Relaxed structures: TiVO4

Biaxial strain was applied to TiVO4 in the (010) plane. Positive strain is tensile. Indices refer to the conventional cell of the ordered crystal (Cmmm). On the tetragonal axes of the simpler crystal in which Ti and V aren't told apart, (010) is of the type {110}. The atoms and the rest of the lattice relaxed, so that the only stress is the imposed one.

TiVO4 (Cmmm), -0.5% biaxial strain in the (010) plane, spin-polarized, relaxed in PBEsol (Quantum ESPRESSO):
{"group": "Cmmm", "cell": {"a": 6.408, "b": 6.512, "c": 2.86}, "sites": [["O", "4g", 0.2001, 0, 0], ["O", "4j", 0, 0.3062, 0.5], ["Ti", "2d", 0, 0, 0.5], ["V", "2b", 0, 0.5, 0]]}

TiVO4 (Cmmm), +0.5% biaxial strain in the (010) plane, spin-polarized, relaxed in PBEsol (Quantum ESPRESSO):
{"group": "Cmmm", "cell": {"a": 6.472, "b": 6.488, "c": 2.889}, "sites": [["O", "4g", 0.1992, 0, 0], ["O", "4j", 0, 0.3071, 0.5], ["Ti", "2d", 0, 0, 0.5], ["V", "2b", 0, 0.5, 0]]}

TiVO4 (Cmmm), +1% biaxial strain in the (010) plane, spin-polarized, relaxed in PBEsol (Quantum ESPRESSO):
{"group": "Cmmm", "cell": {"a": 6.477, "b": 6.505, "c": 2.903}, "sites": [["O", "4h", 0.1924, 0.5, 0.5], ["O", "4i", 0, 0.1987, 0], ["Ti", "2d", 0, 0, 0.5], ["V", "2b", 0, 0.5, 0]]}

TiVO4 (Cmmm), +1% biaxial strain in the (010) plane, other dimensions held, spin-polarized, relaxed in PBEsol (Quantum ESPRESSO):
{"group": "Cmmm", "cell": {"a": 6.501, "b": 6.505, "c": 2.903}, "sites": [["O", "4h", 0.1922, 0.5, 0.5], ["O", "4i", 0, 0.1986, 0], ["Ti", "2d", 0, 0, 0.5], ["V", "2b", 0, 0.5, 0]]}
